Relaxed structures from a DFT study of interstitial As in LiTaO3 (R3c)

They can include metastable forms and reference structures, such as a clean host or a free molecule. Learned potentials proposed many of the starting structures, and made any amorphous part.

A periodic cell (1 As, 16 Li, 48 O and 16 Ta atoms, charge -2, net moment 1 μB), relaxed in HSE06:
81
Lattice="5.1374 -8.8982 0 -5.1374 -8.8982 0 -5.1374 -2.9661 -9.201" pbc="T T T"
Li -10.155 -11.89 -9.096
Li -7.623 -7.414 -9.134
Ta -5.117 -14.831 -8.464
Ta -7.74 -10.424 -8.527
Ta -2.571 -10.332 -8.515
Ta -5.097 -5.909 -8.462
O -1.669 -15.108 -7.585
O -6.68 -11.729 -7.553
O -4.183 -19.573 -7.528
O -4.145 -16.171 -7.516
O -6.747 -15.018 -7.499
O -4.473 -13.306 -7.534
O -4.174 -10.55 -7.464
O -7.08 -8.884 -7.529
O -1.942 -8.822 -7.515
O -4.148 -7.221 -7.453
O -1.633 -11.588 -7.392
O -4.583 -4.373 -7.402
Li -5.094 -17.857 -6.964
Li -7.773 -13.324 -7.019
Li -2.532 -13.418 -6.882
Li -5.161 -8.863 -6.91
Ta -2.551 -16.352 -6.188
Ta -5.183 -11.884 -6.221
Ta -2.537 -7.376 -6.189
Ta -0.073 -11.918 -6.064
Li -2.612 -10.433 -5.532
O -0.587 -10.05 -5.484
O -1.088 -13.453 -5.44
O -3.567 -12.166 -5.271
O -3.538 -17.6 -5.18
O -3.223 -14.849 -5.24
O -6.168 -13.193 -5.242
O -5.76 -10.368 -5.199
O -3.525 -8.743 -5.237
O -6.035 -7.683 -5.231
O -0.947 -7.533 -5.157
O -3.218 -5.877 -5.218
O -3.507 -3.159 -5.18
Li -5.092 -14.82 -4.591
Li -5.164 -5.988 -4.649
Li 2.541 -10.341 -4.536
Ta -2.596 -13.388 -3.916
Ta -5.061 -8.93 -3.902
Ta -0.072 -8.903 -3.862
Ta -2.547 -4.45 -3.897
As -1.055 -11.509 -3.615
O -4.379 -13.685 -3.119
O -1.524 -14.739 -2.965
O -1.529 -17.99 -2.879
O 0.995 -13.627 -2.893
O -4.114 -10.235 -2.891
O 1.172 -10.032 -2.891
O -4.455 -7.397 -2.93
O 0.658 -7.377 -2.916
O -1.615 -5.758 -2.871
O -1.931 -2.921 -2.896
O -1.607 -8.837 -2.754
Li -2.581 -16.343 -2.402
Li -5.049 -11.961 -2.331
O -2.557 -12.401 -2.158
Li -2.596 -7.343 -2.187
Li 0.458 -12.043 -1.96
Ta -2.487 -10.428 -1.703
Ta -0.006 -14.877 -1.627
Ta 2.646 -10.33 -1.564
Ta 0.018 -5.938 -1.647
O 1.676 -6.113 -0.657
O -0.498 -4.331 -0.68
O -0.97 -16.155 -0.578
O -0.516 -13.323 -0.626
O 1.643 -11.666 -0.587
O -0.879 -10.626 -0.61
O -3.134 -8.834 -0.64
O 1.948 -8.827 -0.584
O -0.951 -7.182 -0.578
O -3.492 -6.17 -0.63
O -0.914 -1.612 -0.541
Li -2.559 -13.202 -0.408
O -3.557 -11.392 -0.326
Li -0.02 -8.905 -0.074

A periodic cell (1 As, 16 Li, 48 O and 16 Ta atoms, charge -3), relaxed in HSE06:
81
Lattice="5.1374 -8.8982 0 -5.1374 -8.8982 0 -5.1374 -2.9661 -9.201" pbc="T T T"
Li -10.121 -11.903 -9.088
Li -7.552 -7.418 -9.144
Ta -7.719 -10.434 -8.548
Ta -2.596 -10.34 -8.512
Ta -5.081 -5.889 -8.465
Ta -5.112 -14.818 -8.441
O -4.169 -19.61 -7.569
O -1.661 -15.126 -7.591
O -6.68 -11.741 -7.552
O -1.986 -8.78 -7.567
O -4.159 -16.182 -7.492
O -6.721 -15.002 -7.454
O -4.448 -13.312 -7.5
O -4.208 -10.546 -7.482
O -7.083 -8.893 -7.517
O -1.663 -11.562 -7.357
O -4.154 -7.207 -7.434
O -4.656 -4.358 -7.36
Li -5.133 -17.888 -7.235
Li -2.693 -4.417 -7.043
Li -5.165 -8.844 -6.908
Li -2.489 -13.442 -6.846
Ta -2.558 -16.359 -6.177
Ta -5.189 -11.88 -6.213
Ta -2.534 -7.377 -6.182
Ta -0.091 -11.833 -6.029
O -0.504 -9.907 -5.684
O -1.105 -13.41 -5.4
Li -2.592 -10.439 -5.398
O -3.186 -14.828 -5.252
O -6.168 -13.19 -5.239
O -3.584 -12.131 -5.229
O -5.766 -10.361 -5.194
O -3.521 -8.751 -5.234
O -6.02 -7.667 -5.234
O -3.232 -5.868 -5.217
O -3.498 -3.148 -5.183
O -3.483 -17.585 -5.105
O -0.981 -7.522 -5.115
Li -5.17 -5.958 -4.714
Li -5.059 -14.855 -4.648
Li 2.563 -10.348 -4.513
Ta -2.575 -13.338 -3.889
Ta -0.107 -9.022 -3.931
Ta -5.064 -8.916 -3.895
Ta -2.555 -4.452 -3.895
As -0.967 -11.483 -3.602
O -4.4 -13.782 -3.198
O -1.52 -17.979 -2.867
O -1.547 -14.712 -2.925
O 1.002 -13.62 -2.871
O -4.113 -10.193 -2.879
O 1.209 -10.046 -2.871
O 0.607 -7.454 -2.887
O -4.464 -7.378 -2.92
O -1.648 -5.759 -2.851
O -1.904 -2.929 -2.899
O -1.629 -8.873 -2.77
Li -2.631 -16.366 -2.463
Li -4.947 -12.025 -2.359
Li -2.596 -7.38 -2.195
O -2.848 -12.379 -2.145
Li 0.416 -12.083 -1.899
Ta -2.466 -10.462 -1.709
Ta 0.031 -5.98 -1.707
Ta -0.013 -14.876 -1.614
Ta 2.647 -10.355 -1.57
O -3.12 -8.82 -0.668
O 1.677 -6.151 -0.688
O -0.425 -4.326 -0.698
O -0.542 -13.312 -0.615
O 1.657 -11.685 -0.569
O -0.86 -10.625 -0.584
O 1.967 -8.85 -0.563
O -0.96 -7.183 -0.578
O -3.504 -6.149 -0.608
O -0.889 -1.616 -0.551
O -0.951 -16.145 -0.539
Li -2.612 -13.221 -0.426
O -3.469 -11.33 -0.196
Li -0.013 -8.888 -0.122

A periodic cell (1 As, 16 Li, 48 O and 16 Ta atoms, charge +5), relaxed in DD-RSH-CAM:
81
Lattice="5.1374 -8.8982 0 -5.1374 -8.8982 0 -5.1374 -2.9661 -9.201" pbc="T T T"
Ta -7.631 -10.343 -8.542
Ta -2.646 -10.333 -8.541
Ta -5.146 -6.024 -8.544
Ta -5.141 -14.831 -8.335
O -4.229 -19.397 -7.546
O -1.563 -15.052 -7.477
O -1.639 -11.758 -7.548
O -6.734 -11.623 -7.475
O -4.221 -10.618 -7.513
O -1.98 -8.913 -7.483
O -7.081 -8.833 -7.513
O -4.111 -7.248 -7.513
O -4.412 -4.44 -7.546
O -4.106 -16.106 -7.411
O -6.763 -15.087 -7.414
O -4.548 -13.297 -7.414
Li -5.177 -17.688 -7.042
Li -7.597 -13.371 -7.035
Li -2.644 -13.436 -7.044
Li -5.138 -8.899 -6.856
Ta -0.001 -11.868 -6.679
Ta -2.512 -16.388 -6.182
Ta -5.11 -11.781 -6.182
Ta -2.662 -7.432 -6.181
O -3.108 -14.747 -5.223
O -6.225 -13.118 -5.222
O -5.755 -10.311 -5.187
O -3.602 -8.727 -5.184
O -6.057 -7.651 -5.181
O -0.946 -7.73 -5.221
O -3.558 -17.603 -5.142
O -0.838 -13.026 -5.068
O -3.537 -12.076 -5.134
O 1.421 -12.004 -5.067
O -0.592 -10.56 -5.064
O -3.191 -5.912 -5.148
Li -5.136 -14.831 -4.91
Li -2.626 -10.357 -4.627
Li -7.656 -10.348 -4.627
Li -5.132 -5.991 -4.629
Ta -2.657 -13.445 -3.918
As -0.004 -11.864 -3.943
Ta -5.142 -8.896 -3.85
Ta -0.043 -8.776 -3.917
Ta -2.447 -4.476 -3.918
O 0.774 -13.221 -3.003
O -1.565 -11.859 -3
O 0.783 -10.514 -2.999
O -1.643 -18.086 -2.888
O -1.58 -14.618 -2.878
O -4.197 -13.549 -2.874
O -4.067 -10.171 -2.885
O -1.598 -9.122 -2.881
O 0.638 -7.389 -2.877
O -4.567 -7.324 -2.893
O -1.586 -5.756 -2.875
O -1.966 -2.948 -2.889
Li -2.551 -16.382 -2.332
Li -5.092 -11.812 -2.346
Li -2.639 -7.398 -2.335
Li 0.005 -11.859 -1.634
Ta -0.002 -5.934 -1.594
Ta -0.072 -14.828 -1.538
Ta 2.597 -10.445 -1.536
Ta -2.532 -10.327 -1.537
O -3.565 -11.681 -0.663
Li -5.138 -8.901 -0.678
O 1.939 -8.868 -0.67
O -3.517 -6.146 -0.66
O -1.028 -16.12 -0.608
O -3.17 -8.85 -0.605
O -0.995 -7.229 -0.596
O 1.614 -6.145 -0.593
O -0.628 -4.426 -0.597
O -0.944 -1.727 -0.602
O -0.588 -13.301 -0.522
O 1.543 -11.658 -0.519
O -0.952 -10.632 -0.517
Li -2.539 -13.303 -0.019
Li 2.512 -13.345 -0.021
Li 0.024 -8.945 -0.025

A periodic cell (1 As, 16 Li, 48 O and 16 Ta atoms, charge +4, net moment 1 μB), relaxed in DD-RSH-CAM:
81
Lattice="5.1374 -8.8982 0 -5.1374 -8.8982 0 -5.1374 -2.9661 -9.201" pbc="T T T"
Ta -5.162 -14.75 -8.512
Ta -7.641 -10.367 -8.52
Ta -5.068 -5.888 -8.497
Ta -2.544 -10.386 -8.381
O -1.6 -15.007 -7.562
O -4.132 -19.463 -7.512
O -4.135 -16.102 -7.548
O -6.733 -15.02 -7.494
O -4.492 -13.271 -7.51
O -6.657 -11.651 -7.514
O -4.183 -10.559 -7.465
O -7.029 -8.824 -7.535
O -1.908 -8.835 -7.469
O -4.074 -7.175 -7.516
O -4.486 -4.35 -7.533
O -1.526 -11.65 -7.438
Li -7.706 -13.332 -6.968
Li -2.507 -13.325 -6.967
Li -5.091 -8.812 -6.964
Li -5.111 -17.776 -6.853
Ta -2.598 -16.257 -6.401
Ta -5.124 -11.845 -6.264
Ta 0.128 -11.791 -6.213
Ta -2.523 -7.435 -6.201
O -3.507 -17.478 -5.19
O -3.087 -14.767 -5.217
O -6.091 -13.171 -5.222
O -3.469 -12.047 -5.24
O -5.765 -10.333 -5.203
O -0.511 -10.288 -5.219
O -3.597 -8.665 -5.223
O -6.097 -7.558 -5.157
O -0.931 -7.602 -5.187
O -3.23 -5.879 -5.157
O -3.424 -3.179 -5.224
O -0.874 -13.157 -5.147
Li -5.063 -14.862 -4.659
Li -2.619 -19.22 -4.632
Li -2.466 -10.293 -4.624
As 0.058 -14.786 -4.324
Li -2.579 -16.279 -3.876
Ta -2.631 -13.205 -3.948
Ta -5.156 -9.002 -3.941
Ta 0.041 -8.865 -3.877
Ta -2.376 -4.382 -3.917
O -1.415 -14.66 -3.087
O 0.895 -13.65 -3.091
O -4.536 -7.215 -3.084
O -1.632 -17.902 -2.909
O -4.114 -13.55 -2.894
O -1.929 -11.764 -2.935
O -4.113 -10.125 -2.886
O 1.066 -10.148 -2.916
O -1.58 -9.083 -2.915
O 0.771 -7.338 -2.921
O -1.486 -5.704 -2.905
O -1.925 -2.901 -2.889
Li 0.022 -11.808 -2.397
Li -2.51 -7.366 -2.399
Li 0.038 -2.938 -2.175
Li 2.569 -7.474 -1.801
Ta 2.585 -10.353 -1.558
Ta -2.534 -10.328 -1.595
Ta 0.076 -5.918 -1.566
Ta 0.02 -14.808 -1.438
O -0.974 -16.116 -0.582
O -0.623 -13.27 -0.642
O -3.541 -11.614 -0.62
O 1.562 -11.647 -0.632
O -0.914 -10.56 -0.602
O -3.145 -8.784 -0.638
O -0.959 -7.199 -0.613
O 1.697 -6.173 -0.586
O -3.465 -6.092 -0.631
O -0.519 -4.379 -0.632
O -0.909 -1.694 -0.636
O 2.01 -8.83 -0.547
Li -2.471 -4.371 -0.175
Li 0.047 -8.859 -0.108
Li -2.594 -13.315 -0.016
Li -5.087 -8.926 -0.023

A periodic cell (1 As, 16 Li, 48 O and 16 Ta atoms, charge +2, net moment 1 μB), relaxed in DD-RSH-CAM:
81
Lattice="5.1374 -8.8982 0 -5.1374 -8.8982 0 -5.1374 -2.9661 -9.201" pbc="T T T"
Li -5.144 -3.012 -9.146
Li -5.184 -11.902 -8.731
Ta -5.147 -14.865 -8.523
Ta -2.596 -10.453 -8.483
Ta -7.721 -10.447 -8.483
Ta -5.15 -5.974 -8.508
O -6.788 -15.115 -7.57
O -7.084 -8.902 -7.552
O -4.198 -19.585 -7.531
O -4.124 -16.149 -7.547
O -1.633 -15.092 -7.524
O -4.57 -13.347 -7.491
O -6.701 -11.712 -7.481
O -1.569 -11.733 -7.527
O -4.214 -10.684 -7.485
O -1.984 -8.917 -7.539
O -4.157 -7.284 -7.53
O -4.546 -4.455 -7.522
Li -5.146 -17.853 -7.127
Li -7.719 -13.396 -6.962
Li -2.603 -13.388 -6.976
Li -5.148 -8.968 -6.904
Ta -2.539 -16.378 -6.265
Ta -2.635 -7.455 -6.264
Ta -0.01 -11.951 -6.173
Ta -5.133 -11.901 -6.126
O -3.581 -17.668 -5.286
O -0.648 -10.355 -5.282
O -0.953 -7.609 -5.271
O -3.187 -5.932 -5.253
O -3.227 -14.877 -5.23
O -6.129 -13.236 -5.176
O -1.055 -13.234 -5.226
O -3.521 -12.153 -5.185
O -5.764 -10.39 -5.186
O -3.584 -8.74 -5.229
O -6.094 -7.702 -5.23
O -3.505 -3.265 -5.236
Li -2.601 -10.436 -4.599
Li -5.127 -6.003 -4.601
Li -0.008 -5.965 -4.61
Li -2.578 -1.524 -4.593
Ta -0.036 -8.845 -4.128
Ta -2.645 -13.527 -3.944
Ta -5.141 -8.928 -3.889
Ta -2.507 -4.548 -3.94
O 0.918 -13.692 -2.967
O -1.6 -18.067 -2.893
O -1.573 -14.691 -2.903
O -4.244 -13.667 -2.932
O -2.011 -11.926 -2.923
As -0.028 -11.913 -2.882
O -4.095 -10.223 -2.931
O 1.046 -10.083 -2.937
O -1.536 -9.233 -2.913
O 0.556 -7.451 -2.912
O -4.527 -7.413 -2.924
O -1.586 -5.815 -2.897
O -2.048 -2.982 -2.917
Li -2.589 -7.471 -2.327
Li 2.532 -7.484 -2.317
Li 0.001 -3.026 -2.332
Ta -2.615 -10.403 -1.569
Ta 2.603 -10.422 -1.574
Li 0.002 -8.964 -1.594
Ta -0.013 -5.988 -1.561
Ta -0.025 -14.941 -1.548
O -1.037 -16.218 -0.605
O -0.605 -13.407 -0.586
O -3.584 -11.727 -0.619
O 1.601 -11.674 -0.564
O -0.954 -10.536 -0.594
O -3.214 -8.889 -0.628
O 1.848 -8.902 -0.635
O -0.969 -7.375 -0.624
O -3.511 -6.228 -0.617
O 1.612 -6.217 -0.619
O -0.636 -4.457 -0.624
O -0.919 -1.74 -0.62
Li -2.604 -4.496 -0.058
Li -2.556 -13.408 -0.049

A periodic cell (1 As, 16 Li, 48 O and 16 Ta atoms, charge +1), relaxed in DD-RSH-CAM:
81
Lattice="5.1374 -8.8982 0 -5.1374 -8.8982 0 -5.1374 -2.9661 -9.201" pbc="T T T"
Li -0.013 -11.906 -9.02
Li -5.176 -11.904 -8.738
Ta -5.146 -14.868 -8.527
Ta -7.751 -10.463 -8.462
Ta -2.574 -10.477 -8.464
Ta -5.137 -5.928 -8.474
O -4.134 -16.163 -7.55
O -6.791 -15.101 -7.575
O -7.086 -8.909 -7.555
O -1.992 -8.896 -7.563
O -4.174 -19.605 -7.486
O -1.646 -15.106 -7.536
O -4.558 -13.349 -7.495
O -6.688 -11.717 -7.49
O -1.569 -11.701 -7.479
O -4.212 -10.683 -7.486
O -4.159 -7.278 -7.528
O -4.582 -4.467 -7.458
Li -5.162 -17.903 -7.105
Li -2.551 -13.373 -6.948
Li -5.144 -8.968 -6.91
Li -2.626 -4.462 -6.935
Ta -2.543 -16.374 -6.276
Ta -2.622 -7.453 -6.273
Ta -5.135 -11.914 -6.135
Ta -0.023 -11.928 -5.932
O -0.72 -10.214 -5.391
O -3.578 -17.678 -5.308
O -1.136 -13.349 -5.299
O -0.953 -7.559 -5.261
O -3.186 -5.932 -5.27
O -3.375 -3.269 -5.304
O -3.272 -14.913 -5.219
O -6.095 -13.256 -5.165
O -3.523 -12.16 -5.2
O -5.754 -10.396 -5.186
O -3.58 -8.734 -5.233
O -6.1 -7.709 -5.232
Li -7.684 -10.41 -4.604
Li -2.626 -10.422 -4.61
Li -5.123 -6.022 -4.621
Li -0.016 -5.972 -4.563
Ta -0.017 -8.816 -4.137
Ta -2.671 -13.549 -3.95
Ta -2.494 -4.566 -3.952
Ta -5.136 -8.929 -3.883
O 0.895 -13.712 -3.059
As -0.032 -11.901 -3.103
O -2.031 -11.929 -2.995
O 1.088 -10.028 -2.996
O -1.583 -18.071 -2.887
O -1.592 -14.701 -2.895
O -4.263 -13.66 -2.93
O -4.084 -10.222 -2.935
O -1.515 -9.248 -2.915
O -4.522 -7.414 -2.926
O 0.55 -7.427 -2.922
O -1.595 -5.822 -2.889
O -2.057 -2.993 -2.911
Li -2.587 -7.473 -2.298
Li 2.53 -7.49 -2.293
Li 0.005 -3.022 -2.305
Ta -0.032 -14.921 -1.557
Ta -2.585 -10.415 -1.574
Ta 2.588 -10.445 -1.58
Li 0.006 -8.968 -1.608
Ta -0.016 -5.981 -1.53
O -1.025 -16.207 -0.602
O -0.605 -13.408 -0.579
O -3.58 -11.722 -0.62
O -0.952 -10.529 -0.575
O -3.206 -8.906 -0.63
O 1.853 -8.903 -0.64
O -0.97 -7.38 -0.632
O -3.516 -6.231 -0.625
O 1.612 -6.217 -0.622
O -0.64 -4.455 -0.616
O -0.929 -1.735 -0.618
O 1.614 -11.672 -0.535
Li -2.584 -4.499 -0.038
Li 2.575 -4.527 -0.033

A periodic cell (1 As, 16 Li, 48 O and 16 Ta atoms, charge -1), relaxed in DD-RSH-CAM:
81
Lattice="5.1374 -8.8982 0 -5.1374 -8.8982 0 -5.1374 -2.9661 -9.201" pbc="T T T"
Li -7.695 -16.267 -9.185
Li -0.111 -11.814 -9.143
Ta -5.236 -14.876 -8.492
Ta -7.673 -10.401 -8.495
Ta -5.116 -5.939 -8.5
Ta -2.618 -10.272 -8.421
As -3.741 -13.036 -7.953
O -4.104 -16.183 -7.577
O -6.965 -15.086 -7.639
O -4.146 -19.474 -7.477
O -1.567 -15.181 -7.516
O -6.727 -11.692 -7.463
O -1.446 -11.482 -7.513
O -7.074 -8.892 -7.506
O -1.888 -8.779 -7.503
O -4.158 -7.235 -7.487
O -4.593 -4.401 -7.479
O -4.159 -10.315 -7.365
Li -5.124 -17.78 -6.974
Li -2.6 -4.481 -6.922
Li -5.179 -8.829 -6.817
O -5.006 -13.864 -6.73
Li -1.967 -13.641 -6.625
Ta -2.588 -16.355 -6.218
Ta -5.141 -11.863 -6.232
Ta 0.027 -11.768 -6.159
Ta -2.582 -7.386 -6.195
O -3.604 -17.604 -5.203
O -3.063 -14.781 -5.244
O -0.998 -13.086 -5.189
O -5.756 -10.26 -5.209
O -0.65 -10.276 -5.186
O -3.557 -8.642 -5.166
O -6.092 -7.641 -5.217
O -0.939 -7.555 -5.211
O -3.163 -5.819 -5.235
O -3.571 -12.053 -5.102
O -3.546 -3.116 -5.147
Li -5.114 -14.667 -5.034
O -6.228 -12.943 -4.985
Li -7.655 -10.394 -4.623
Li -2.634 -10.375 -4.635
Li -0.012 -14.799 -4.512
Ta -2.594 -13.313 -3.88
Ta -5.197 -8.897 -3.907
Ta -0.027 -8.837 -3.891
Ta -2.579 -4.458 -3.877
O -1.649 -18.004 -2.885
O -1.574 -14.619 -2.918
O -4.206 -13.581 -2.899
O 0.888 -13.572 -2.927
O -1.968 -11.799 -2.92
O -4.149 -10.182 -2.923
O 0.963 -10.095 -2.854
O -1.627 -9.076 -2.862
O -4.544 -7.351 -2.929
O -1.971 -2.881 -2.882
O 0.62 -7.382 -2.846
O -1.615 -5.727 -2.836
Li -5.15 -11.873 -2.422
Li -2.625 -7.385 -2.283
Li -2.532 -16.284 -2.25
Li -0.002 -11.884 -2.245
Ta -0.012 -14.845 -1.597
Ta 2.563 -10.462 -1.606
Ta -2.629 -10.375 -1.615
Ta -0.014 -5.909 -1.6
O 1.502 -11.798 -0.818
O -1.014 -10.674 -0.668
Li -0.056 -8.956 -0.738
O -1.065 -16.098 -0.642
O -0.649 -13.332 -0.626
O -3.623 -11.684 -0.64
O -3.202 -8.871 -0.587
O -1.007 -7.244 -0.621
O -3.522 -6.194 -0.609
O 1.614 -6.124 -0.599
O -0.629 -4.403 -0.618
O -0.986 -1.709 -0.564
O 1.929 -8.875 -0.525
Li 2.499 -13.356 -0.027

A periodic cell (1 As, 16 Li, 48 O and 16 Ta atoms, charge -2, net moment 1 μB), relaxed in DD-RSH-CAM:
81
Lattice="5.1374 -8.8982 0 -5.1374 -8.8982 0 -5.1374 -2.9661 -9.201" pbc="T T T"
Li -10.147 -11.899 -9.108
Li -7.626 -7.401 -9.128
Ta -5.125 -14.83 -8.465
Ta -7.739 -10.424 -8.528
Ta -2.571 -10.334 -8.507
Ta -5.093 -5.906 -8.465
O -1.657 -15.116 -7.591
O -4.171 -19.571 -7.529
O -4.139 -16.156 -7.519
O -6.739 -15.034 -7.49
O -4.497 -13.311 -7.53
O -6.676 -11.709 -7.546
O -4.169 -10.562 -7.463
O -7.091 -8.876 -7.532
O -1.958 -8.836 -7.49
O -1.626 -11.57 -7.386
O -4.146 -7.2 -7.441
O -4.586 -4.366 -7.42
Li -7.773 -13.321 -7.021
Li -5.091 -17.867 -6.94
Li -2.528 -13.424 -6.876
Li -5.159 -8.861 -6.917
Ta -2.549 -16.355 -6.2
Ta -5.178 -11.886 -6.22
Ta -2.54 -7.379 -6.188
Ta -0.067 -11.916 -6.072
Li -2.61 -10.432 -5.499
O -0.545 -10.058 -5.457
O -1.085 -13.442 -5.45
O -3.207 -14.845 -5.252
O -3.569 -12.179 -5.278
O -3.534 -17.579 -5.182
O -6.171 -13.173 -5.233
O -5.74 -10.371 -5.195
O -3.533 -8.731 -5.232
O -6.042 -7.692 -5.234
O -0.954 -7.54 -5.153
O -3.201 -5.882 -5.21
O -3.515 -3.182 -5.184
Li -5.174 -5.988 -4.675
Li -5.079 -14.825 -4.588
Li 2.525 -10.338 -4.541
Ta -2.602 -13.406 -3.926
Ta -5.066 -8.929 -3.905
Ta -0.069 -8.883 -3.858
Ta -2.547 -4.46 -3.897
As -1.056 -11.54 -3.582
O -4.368 -13.694 -3.11
O -1.529 -14.731 -2.96
O -1.528 -18.004 -2.883
O 1.011 -13.655 -2.886
O -4.109 -10.208 -2.882
O 1.165 -10.004 -2.899
O -4.478 -7.403 -2.924
O 0.656 -7.362 -2.92
O -1.605 -5.745 -2.865
O -1.964 -2.923 -2.895
O -1.592 -8.84 -2.743
Li -2.587 -16.345 -2.422
Li -5.05 -11.966 -2.346
O -2.561 -12.372 -2.184
Li -2.591 -7.354 -2.2
Li 0.48 -12.103 -1.955
Ta -2.49 -10.422 -1.698
Ta -0.004 -14.884 -1.627
Ta 2.638 -10.324 -1.568
Ta 0.019 -5.934 -1.639
O -0.479 -4.33 -0.679
O -0.979 -16.136 -0.57
O -0.505 -13.319 -0.638
O 1.621 -11.643 -0.594
O -0.907 -10.628 -0.587
O -3.124 -8.829 -0.632
O 1.963 -8.825 -0.581
O -0.956 -7.168 -0.579
O -3.505 -6.187 -0.629
O 1.667 -6.119 -0.648
Li -2.558 -13.197 -0.477
O -0.934 -1.627 -0.544
O -3.567 -11.395 -0.339
Li -0.028 -8.906 -0.081

A periodic cell (1 As, 16 Li, 48 O and 16 Ta atoms, charge -3), relaxed in DD-RSH-CAM:
81
Lattice="5.1374 -8.8982 0 -5.1374 -8.8982 0 -5.1374 -2.9661 -9.201" pbc="T T T"
Li -10.116 -11.912 -9.095
Li -7.567 -7.404 -9.13
Ta -7.719 -10.433 -8.548
Ta -2.594 -10.34 -8.507
Ta -5.08 -5.892 -8.469
Ta -5.121 -14.819 -8.444
O -4.163 -19.61 -7.575
O -1.651 -15.131 -7.59
O -4.15 -16.167 -7.498
O -4.476 -13.318 -7.497
O -6.677 -11.72 -7.539
O -4.197 -10.559 -7.475
O -7.099 -8.887 -7.516
O -1.995 -8.798 -7.54
O -6.716 -15.02 -7.45
O -1.656 -11.55 -7.353
O -4.151 -7.189 -7.422
O -4.654 -4.354 -7.377
Li -5.127 -17.889 -7.198
Li -7.83 -13.314 -7.062
Li -5.165 -8.841 -6.918
Li -2.487 -13.45 -6.841
Ta -2.555 -16.357 -6.182
Ta -5.186 -11.883 -6.209
Ta -2.535 -7.38 -6.18
Ta -0.082 -11.836 -6.038
O -0.467 -9.916 -5.673
O -1.102 -13.401 -5.404
Li -2.606 -10.441 -5.413
O -3.174 -14.826 -5.256
O -6.168 -13.17 -5.224
O -3.584 -12.142 -5.235
O -5.747 -10.363 -5.189
O -3.527 -8.74 -5.23
O -6.026 -7.674 -5.236
O -3.213 -5.874 -5.21
O -3.503 -3.168 -5.19
O -3.484 -17.563 -5.104
O -0.987 -7.536 -5.111
Li -5.174 -5.959 -4.742
Li -5.047 -14.868 -4.634
Li 2.554 -10.342 -4.516
Ta -2.577 -13.344 -3.897
Ta -0.106 -9.015 -3.927
Ta -5.067 -8.916 -3.897
Ta -2.555 -4.457 -3.894
As -0.958 -11.482 -3.593
O -4.384 -13.8 -3.186
O -1.514 -17.992 -2.869
O -1.55 -14.695 -2.918
O 1.013 -13.643 -2.869
O -4.104 -10.164 -2.871
O 1.216 -10.01 -2.875
O -4.486 -7.381 -2.917
O 0.598 -7.446 -2.881
O -1.94 -2.929 -2.895
O -1.618 -8.875 -2.756
O -1.637 -5.745 -2.846
Li -2.641 -16.37 -2.487
Li -4.925 -12.037 -2.358
O -2.863 -12.352 -2.175
Li -2.59 -7.391 -2.207
Li 0.435 -12.13 -1.899
Ta -2.47 -10.455 -1.709
Ta 0.031 -5.981 -1.7
Ta -0.011 -14.881 -1.616
Ta 2.64 -10.347 -1.572
O -3.107 -8.821 -0.653
O 1.666 -6.155 -0.674
O -0.411 -4.327 -0.692
O -0.529 -13.311 -0.623
O 1.634 -11.662 -0.577
O -0.886 -10.631 -0.564
O 1.98 -8.849 -0.556
O -0.965 -7.172 -0.576
O -3.515 -6.168 -0.609
O -0.961 -16.127 -0.536
Li -2.617 -13.214 -0.496
O -0.907 -1.631 -0.549
O -3.486 -11.338 -0.215
Li -0.02 -8.894 -0.134

A periodic cell (16 Li, 48 O and 16 Ta atoms), relaxed in DD-RSH-CAM:
80
Lattice="5.1374 -8.8982 0 -5.1374 -8.8982 0 -5.1374 -2.9661 -9.201" pbc="T T T"
Li -7.696 -7.419 -9.176
Li -2.569 -7.421 -9.172
Li -5.133 -2.976 -9.178
Li -5.14 -11.87 -9.15
Ta -5.136 -14.834 -8.476
Ta -7.712 -10.379 -8.469
Ta -2.57 -10.384 -8.47
Ta -5.141 -5.936 -8.474
O -4.194 -19.51 -7.512
O -4.125 -16.118 -7.502
O -6.763 -15.063 -7.51
O -1.625 -15.061 -7.513
O -4.527 -13.3 -7.516
O -6.688 -11.669 -7.51
O -1.556 -11.67 -7.503
O -4.194 -10.617 -7.517
O -7.093 -8.851 -7.512
O -1.957 -8.852 -7.513
O -4.121 -7.221 -7.509
O -4.526 -4.403 -7.514
Li -2.569 -13.354 -6.874
Li -5.136 -8.899 -6.876
Li -0.01 -8.903 -6.867
Li -2.576 -4.456 -6.876
Ta -2.566 -16.315 -6.174
Ta -5.137 -11.87 -6.172
Ta -0.002 -11.873 -6.17
Ta -2.566 -7.419 -6.172
O -3.579 -17.601 -5.204
O -3.172 -14.782 -5.214
O -6.155 -13.152 -5.21
O -1.01 -13.156 -5.207
O -3.512 -12.096 -5.205
O -5.737 -10.331 -5.218
O -0.603 -10.333 -5.216
O -3.582 -8.702 -5.209
O -6.082 -7.641 -5.205
O -0.943 -7.644 -5.206
O -3.175 -5.886 -5.216
O -3.512 -3.194 -5.206
Li -2.563 -10.386 -4.57
Li 2.571 -10.385 -4.566
Li -5.131 -5.936 -4.583
Li -0.001 -5.941 -4.569
Ta -2.575 -13.347 -3.868
Ta -5.137 -8.899 -3.877
Ta -0.005 -8.903 -3.873
Ta -2.574 -4.453 -3.872
O -1.626 -18.035 -2.916
O -1.557 -14.633 -2.9
O -4.192 -13.576 -2.91
O 0.944 -13.579 -2.91
O -1.954 -11.817 -2.914
O -4.12 -10.183 -2.906
O 1.012 -10.189 -2.906
O -1.625 -9.126 -2.909
O -4.53 -7.368 -2.912
O 0.613 -7.369 -2.915
O -1.551 -5.738 -2.908
O -1.957 -2.922 -2.912
Li -0.002 -11.865 -2.273
Li -2.561 -7.425 -2.276
Li 2.568 -7.415 -2.272
Li -0.014 -2.969 -2.261
Ta 0.002 -14.836 -1.574
Ta -2.567 -10.386 -1.573
Ta 2.568 -10.384 -1.573
Ta 0.001 -5.942 -1.571
O -1.009 -16.122 -0.607
O -0.603 -13.301 -0.612
O -3.581 -11.669 -0.607
O 1.557 -11.67 -0.607
O -0.943 -10.612 -0.605
O -3.171 -8.851 -0.613
O 1.969 -8.849 -0.616
O -1.009 -7.222 -0.608
O -3.509 -6.161 -0.606
O 1.629 -6.163 -0.608
O -0.603 -4.404 -0.614
O -0.941 -1.714 -0.611
